Relaxed structures: Zr4NiGe

One point defect at a time was put into Zr4NiGe: Ge vacancy; C interstitial. The perfect cell has 24 atoms. Its lattice was held, and the atoms relaxed.

A neutral Ge vacancy in Zr4NiGe (I422), 24-atom cell, relaxed in r2SCAN:
{"group": "I422", "cell": {"a": 9.249, "c": 10.804}, "sites": [["Ge", "2a", 0, 0, 0], ["Ge", "4d", 0, 0.5, 0.25], ["Ni", "4c", 0, 0.5, 0], ["Ni", "4e", 0, 0, 0.2368], ["Zr", "16k", 0.0832, 0.241, 0.3723], ["Zr", "16k", 0.0959, 0.2544, 0.8787]]}

A neutral Ge vacancy in Zr4NiGe (I422), 24-atom cell, relaxed in PBEsol:
{"group": "I422", "cell": {"a": 9.19, "c": 10.579}, "sites": [["Ge", "2a", 0, 0, 0], ["Ge", "4d", 0, 0.5, 0.25], ["Ni", "4c", 0, 0.5, 0], ["Ni", "4e", 0, 0, 0.2414], ["Zr", "16k", 0.0852, 0.242, 0.3733], ["Zr", "16k", 0.0954, 0.2532, 0.8782]]}

A neutral C interstitial in Zr4NiGe (I422), 24-atom cell, relaxed in r2SCAN:
25
Lattice="0 6.5401 -5.4022 0 6.5401 5.4022 6.5401 0 -5.4022" pbc="T T T"
Ge 6.472 6.508 -8.003
Zr 5.504 4.184 -6.678
Zr 4.253 7.492 -6.638
Ni 6.505 0.147 -5.43
C 6.505 2.315 -5.43
Ge 3.196 3.303 -5.363
Ni 6.505 6.417 -5.43
Zr 0.938 4.379 -4.139
Zr 2.005 7.69 -4.149
Zr 5.462 8.783 -4.131
Zr 4.227 5.575 -4.049
Zr 4.286 11.989 -4.045
Zr 5.199 2.184 -3.762
Ge 6.538 6.508 -2.857
Ni 3.235 3.481 -2.729
Ni 3.235 9.744 -2.729
Zr 1.271 2.184 -1.696
Zr 2.243 5.575 -1.409
Zr 2.184 11.989 -1.413
Zr 5.532 4.379 -1.319
Zr 4.465 7.69 -1.309
Zr 1.008 8.783 -1.326
Ge 3.274 3.303 -0.094
Zr 0.966 4.184 1.22
Zr 2.217 7.491 1.181

A neutral C interstitial in Zr4NiGe (I422), 24-atom cell, relaxed in PBEsol:
25
Lattice="0 6.4981 -5.2897 0 6.4981 5.2897 6.4981 0 -5.2897" pbc="T T T"
Ge 6.428 6.46 -7.841
Zr 5.48 4.146 -6.536
Zr 4.212 7.436 -6.494
Ni 6.463 0.156 -5.316
C 6.463 2.288 -5.317
Ni 6.463 6.39 -5.317
Zr 0.933 4.348 -4.051
Zr 4.191 5.543 -3.96
Zr 2.001 7.653 -4.047
Zr 5.436 8.729 -4.043
Zr 4.256 11.919 -3.967
Zr 5.161 2.163 -3.664
Ni 3.214 3.448 -2.672
Ni 3.214 9.697 -2.672
Zr 1.267 2.163 -1.679
Zr 2.237 5.544 -1.384
Zr 2.172 11.919 -1.377
Zr 5.496 4.348 -1.293
Zr 4.428 7.652 -1.297
Zr 0.993 8.729 -1.301
Ge 3.253 3.281 -0.086
Ge 3.176 9.78 0.032
Zr 0.948 4.146 1.192
Zr 2.217 7.436 1.151
Ge 0 6.46 2.496
